Relaxed structures: Sr2CoReO6

The amount of Y in Sr2CoReO6 was varied, by putting it in place of one Sr atom in cells of 50 and 20 atoms. In each cell the atoms and the lattice relaxed.

Sr2CoReO6 (I4/m), spin-polarized, relaxed in PBE (Quantum ESPRESSO):
{"group": "I4/m", "cell": {"a": 5.584, "c": 8.011}, "sites": [["Co", "2a", 0, 0, 0], ["O", "4e", 0, 0, 0.2594], ["O", "8h", 0.2005, 0.2801, 0.5], ["Re", "2b", 0, 0, 0.5], ["Sr", "4d", 0, 0.5, 0.25]]}

Y substituting for Sr in Sr2CoReO6 (I4/m), 10% Y, spin-polarized, relaxed in PBE (Quantum ESPRESSO):
50
Lattice="0.0286 0.0099 -7.9443 2.8503 8.4067 -3.9923 8.3974 -2.7541 -3.9984" pbc="T T T"
Sr 8.44 5.643 -13.955
O 7.165 4.466 -12.156
O 10.096 4.109 -12.079
Re 11.239 5.662 -12.003
Co 8.461 2.823 -11.949
Re 5.651 5.634 -11.934
O 6.825 1.603 -11.826
O 4.137 6.796 -11.772
O 9.625 1.076 -11.483
O 5.915 -0.198 -10.017
Y 8.279 -0.143 -10.035
O 5.823 5.527 -10.02
Sr 2.838 5.563 -10.003
Sr 8.433 5.651 -9.956
O 8.176 -2.481 -9.937
Sr 5.705 2.87 -9.929
O 8.405 3.126 -9.924
O 2.543 2.931 -9.825
O 7.416 1.215 -8.301
O 4.369 1.633 -8.219
O 4.387 7.302 -8.191
Co 5.61 0.052 -7.963
Re 8.486 2.841 -8.03
O 3.926 4.372 -8.021
Co 5.625 5.636 -7.989
O 7.328 6.916 -8.01
O 3.983 -1.247 -7.948
O 1.696 1.229 -7.856
Re 2.843 2.777 -7.925
O 9.612 4.403 -7.918
O 6.897 3.931 -7.811
O 6.868 -1.585 -7.746
Sr 8.386 0.025 -6.106
O 8.498 2.585 -6.1
O 3.046 8.341 -6.087
Sr 2.873 0.045 -5.951
O 3.161 2.656 -6.032
Sr 2.83 5.612 -6.049
O 5.544 0.245 -5.91
Sr 5.688 2.871 -5.908
O 5.47 5.733 -5.923
O 7.232 -1.045 -4.157
O 1.101 1.646 -4.213
O 1.643 4.484 -4.173
Re 5.623 0.063 -3.995
Co 2.825 2.823 -4.002
Co 2.846 8.387 -4.043
O 4.468 4.09 -3.922
O 4.098 1.194 -3.706
Sr 2.787 -0.017 -1.944
